Relaxed structures: AgGaTe2

In AgGaTe2, one Ga atom in 8 was replaced by Cd or Sn. All runs used one cell of 32 atoms, in which the atoms and the lattice relaxed.

Cd substituting for Ga in AgGaTe2 (I-42d), 1 in 8, relaxed in PBEsol (GPAW):
{"group": "I-4", "cell": {"a": 8.89, "c": 24.313}, "sites": [["Ag", "4e", 0, 0, 0.2453], ["Ag", "4f", 0, 0.5, 0.0007], ["Ag", "8g", 0.2455, 0.2464, 0.3736], ["Cd", "2a", 0, 0, 0], ["Ga", "2b", 0, 0, 0.5], ["Ga", "2c", 0, 0.5, 0.25], ["Ga", "2d", 0, 0.5, 0.75], ["Ga", "8g", 0.2443, 0.7493, 0.3746], ["Te", "8g", 0.0052, 0.2528, 0.0664], ["Te", "8g", 0.0063, 0.7486, 0.3095], ["Te", "8g", 0.0071, 0.244, 0.5623], ["Te", "8g", 0.0073, 0.7402, 0.8142]]}

Sn substituting for Ga in AgGaTe2 (I-42d), 1 in 8, spin-polarized, relaxed in PBEsol (GPAW):
{"group": "I-4", "cell": {"a": 8.956, "c": 24.324}, "sites": [["Ag", "4e", 0, 0, 0.246], ["Ag", "4f", 0, 0.5, 0.5025], ["Ag", "8g", 0.2457, 0.7507, 0.6264], ["Ga", "2b", 0, 0, 0.5], ["Ga", "2c", 0, 0.5, 0.25], ["Ga", "2d", 0, 0.5, 0.75], ["Ga", "8g", 0.2431, 0.7545, 0.3724], ["Sn", "2a", 0, 0, 0], ["Te", "8g", 0.0033, 0.7475, 0.3094], ["Te", "8g", 0.0077, 0.2419, 0.5629], ["Te", "8g", 0.0081, 0.2622, 0.068], ["Te", "8g", 0.0088, 0.7404, 0.8134]]}
